Relaxed structures: RhNiZn2

One point defect at a time was put into RhNiZn2: Zn vacancy; Ni-on-Zn antisite; Zn-on-Rh antisite. The perfect cell has 32 atoms. Its lattice was held, and the atoms relaxed.

RhNiZn2 (P4/mmm), relaxed in PBEsol:
{"group": "P4/mmm", "cell": {"a": 4.06, "c": 3.005}, "sites": [["Ni", "1a", 0, 0, 0], ["Rh", "1c", 0.5, 0.5, 0], ["Zn", "2e", 0, 0.5, 0.5]]}

RhNiZn2 (P4/mmm), relaxed in r2SCAN+rVV10:
{"group": "P4/mmm", "cell": {"a": 4.06, "c": 3.003}, "sites": [["Ni", "1a", 0, 0, 0], ["Rh", "1c", 0.5, 0.5, 0], ["Zn", "2e", 0, 0.5, 0.5]]}

A neutral Zn vacancy in RhNiZn2 (P4/mmm), 32-atom cell, relaxed in r2SCAN:
{"group": "Immm", "cell": {"a": 8.152, "b": 8.152, "c": 12.051}, "sites": [["Ni", "8m", 0.2474, 0, 0.1247], ["Ni", "8m", 0.249, 0, 0.3769], ["Rh", "8l", 0, 0.243, 0.1222], ["Rh", "8l", 0, 0.2509, 0.3747], ["Zn", "2b", 0, 0.5, 0.5], ["Zn", "2c", 0, 0, 0.5], ["Zn", "2d", 0, 0.5, 0], ["Zn", "4i", 0, 0, 0.25], ["Zn", "4j", 0, 0.5, 0.2457], ["Zn", "8k", 0.25, 0.25, 0.25], ["Zn", "8n", 0.2493, 0.246, 0]]}

A neutral Zn vacancy in RhNiZn2 (P4/mmm), 32-atom cell, relaxed in PBEsol:
{"group": "Immm", "cell": {"a": 8.121, "b": 8.121, "c": 12.02}, "sites": [["Ni", "8m", 0.2468, 0, 0.1242], ["Ni", "8m", 0.2491, 0, 0.3769], ["Rh", "8l", 0, 0.2423, 0.1219], ["Rh", "8l", 0, 0.2511, 0.3747], ["Zn", "2b", 0, 0.5, 0.5], ["Zn", "2c", 0, 0, 0.5], ["Zn", "2d", 0, 0.5, 0], ["Zn", "4i", 0, 0, 0.2503], ["Zn", "4j", 0, 0.5, 0.2456], ["Zn", "8k", 0.25, 0.25, 0.25], ["Zn", "8n", 0.2496, 0.2465, 0]]}

A neutral Zn vacancy in RhNiZn2 (P4/mmm), 32-atom cell, relaxed in r2SCAN+rVV10:
{"group": "Immm", "cell": {"a": 8.119, "b": 8.119, "c": 12.011}, "sites": [["Ni", "8m", 0.2472, 0.5, 0.3755], ["Ni", "8m", 0.2491, 0.5, 0.1231], ["Rh", "8l", 0, 0.2489, 0.1253], ["Rh", "8l", 0, 0.2576, 0.378], ["Zn", "2a", 0, 0, 0], ["Zn", "2c", 0, 0, 0.5], ["Zn", "2d", 0, 0.5, 0], ["Zn", "4i", 0, 0, 0.2545], ["Zn", "4j", 0, 0.5, 0.2498], ["Zn", "8k", 0.25, 0.25, 0.25], ["Zn", "8n", 0.2495, 0.2538, 0.5]]}

A neutral Ni-on-Zn antisite in RhNiZn2 (P4/mmm), 32-atom cell, spin-polarized, relaxed in r2SCAN:
{"group": "Immm", "cell": {"a": 8.152, "b": 8.152, "c": 12.051}, "sites": [["Ni", "2a", 0, 0, 0], ["Ni", "8m", 0.246, 0, 0.1236], ["Ni", "8m", 0.2493, 0.5, 0.125], ["Rh", "8l", 0, 0.2493, 0.1243], ["Rh", "8l", 0, 0.2496, 0.3751], ["Zn", "2b", 0, 0.5, 0.5], ["Zn", "2c", 0, 0, 0.5], ["Zn", "2d", 0, 0.5, 0], ["Zn", "4i", 0, 0, 0.2493], ["Zn", "4j", 0, 0.5, 0.2508], ["Zn", "8k", 0.25, 0.25, 0.25], ["Zn", "8n", 0.2492, 0.2481, 0]]}

A neutral Ni-on-Zn antisite in RhNiZn2 (P4/mmm), 32-atom cell, spin-polarized, relaxed in PBEsol:
{"group": "Immm", "cell": {"a": 8.121, "b": 8.121, "c": 12.02}, "sites": [["Ni", "2a", 0, 0, 0], ["Ni", "8m", 0.2463, 0, 0.1236], ["Ni", "8m", 0.2493, 0.5, 0.125], ["Rh", "8l", 0, 0.2492, 0.1239], ["Rh", "8l", 0, 0.2495, 0.375], ["Zn", "2b", 0, 0.5, 0.5], ["Zn", "2c", 0, 0, 0.5], ["Zn", "2d", 0, 0.5, 0], ["Zn", "4i", 0, 0, 0.2488], ["Zn", "4j", 0, 0.5, 0.2508], ["Zn", "8k", 0.25, 0.25, 0.25], ["Zn", "8n", 0.2491, 0.2474, 0]]}

A neutral Ni-on-Zn antisite in RhNiZn2 (P4/mmm), 32-atom cell, spin-polarized, relaxed in r2SCAN+rVV10:
{"group": "Immm", "cell": {"a": 8.119, "b": 8.119, "c": 12.011}, "sites": [["Ni", "2a", 0, 0, 0], ["Ni", "8m", 0.2461, 0, 0.1237], ["Ni", "8m", 0.2493, 0.5, 0.125], ["Rh", "8l", 0, 0.2493, 0.1243], ["Rh", "8l", 0, 0.2496, 0.3751], ["Zn", "2b", 0, 0.5, 0.5], ["Zn", "2c", 0, 0, 0.5], ["Zn", "2d", 0, 0.5, 0], ["Zn", "4i", 0, 0, 0.2493], ["Zn", "4j", 0, 0.5, 0.2508], ["Zn", "8k", 0.25, 0.25, 0.25], ["Zn", "8n", 0.2492, 0.2481, 0]]}

A neutral Zn-on-Rh antisite in RhNiZn2 (P4/mmm), 32-atom cell, relaxed in r2SCAN:
{"group": "I4/mmm", "cell": {"a": 8.152, "c": 12.051}, "sites": [["Ni", "8f", 0.25, 0.25, 0.25], ["Ni", "8h", 0.2476, 0.2476, 0.5], ["Rh", "2a", 0, 0, 0], ["Rh", "4c", 0, 0.5, 0], ["Rh", "4d", 0, 0.5, 0.25], ["Rh", "4e", 0, 0, 0.254], ["Zn", "2b", 0, 0, 0.5], ["Zn", "16n", 0, 0.2491, 0.1253], ["Zn", "16n", 0, 0.2528, 0.3741]]}

A neutral Zn-on-Rh antisite in RhNiZn2 (P4/mmm), 32-atom cell, relaxed in PBEsol:
{"group": "I4/mmm", "cell": {"a": 8.121, "c": 12.02}, "sites": [["Ni", "8f", 0.25, 0.25, 0.25], ["Ni", "8h", 0.2481, 0.2481, 0.5], ["Rh", "2a", 0, 0, 0], ["Rh", "4c", 0, 0.5, 0], ["Rh", "4d", 0, 0.5, 0.25], ["Rh", "4e", 0, 0, 0.2536], ["Zn", "2b", 0, 0, 0.5], ["Zn", "16n", 0, 0.2492, 0.1253], ["Zn", "16n", 0, 0.2524, 0.3743]]}

A neutral Zn-on-Rh antisite in RhNiZn2 (P4/mmm), 32-atom cell, relaxed in r2SCAN+rVV10:
{"group": "I4/mmm", "cell": {"a": 8.119, "c": 12.011}, "sites": [["Ni", "8f", 0.25, 0.25, 0.25], ["Ni", "8h", 0.2477, 0.2477, 0.5], ["Rh", "2a", 0, 0, 0], ["Rh", "4c", 0, 0.5, 0], ["Rh", "4d", 0, 0.5, 0.25], ["Rh", "4e", 0, 0, 0.2538], ["Zn", "2b", 0, 0, 0.5], ["Zn", "16n", 0, 0.2492, 0.1253], ["Zn", "16n", 0, 0.2525, 0.3743]]}
